Relaxed structures: CaBi2O6

In CaBi2O6, a fraction x of the Ca atoms was replaced by Cd. Every composition used one cell of 18 atoms with 2 of these sites, and the atoms and the lattice relaxed.

CaBi2O6 (Pmn21), relaxed in r2SCAN:
{"group": "Pmn2_1", "cell": {"a": 8.013, "b": 5.808, "c": 5.559}, "sites": [["Bi", "4b", 0.2495, 0.2382, 0.004], ["Ca", "2a", 0, 0.6755, 0.0221], ["O", "2a", 0, 0.2886, 0.9019], ["O", "2a", 0, 0.7795, 0.6223], ["O", "4b", 0.1896, 0.9361, 0.1838], ["O", "4b", 0.1983, 0.463, 0.2943]]}

CaBi2O6 (Pmn21), relaxed in PBEsol:
{"group": "Pmn2_1", "cell": {"a": 8.02, "b": 5.819, "c": 5.571}, "sites": [["Bi", "4b", 0.2495, 0.2379, 0.0045], ["Ca", "2a", 0, 0.6748, 0.0237], ["O", "2a", 0, 0.2923, 0.8995], ["O", "2a", 0, 0.7801, 0.6273], ["O", "4b", 0.1889, 0.934, 0.1817], ["O", "4b", 0.1948, 0.4643, 0.2938]]}

CdBi2O6 (Pmn21), relaxed in r2SCAN:
{"group": "Pmn2_1", "cell": {"a": 7.985, "b": 5.77, "c": 5.528}, "sites": [["Bi", "4b", 0.2489, 0.2423, 0.0044], ["Cd", "2a", 0, 0.6842, 0.0254], ["O", "2a", 0, 0.3007, 0.8914], ["O", "2a", 0, 0.7827, 0.6353], ["O", "4b", 0.1854, 0.4676, 0.2913], ["O", "4b", 0.1862, 0.9377, 0.1836]]}

CdBi2O6 (Pmn21), relaxed in PBEsol:
{"group": "Pmn2_1", "cell": {"a": 7.997, "b": 5.784, "c": 5.534}, "sites": [["Bi", "4b", 0.2489, 0.2424, 0.0049], ["Cd", "2a", 0, 0.6836, 0.0267], ["O", "2a", 0, 0.3043, 0.888], ["O", "2a", 0, 0.7848, 0.6402], ["O", "4b", 0.1814, 0.4687, 0.2913], ["O", "4b", 0.1855, 0.9357, 0.1816]]}
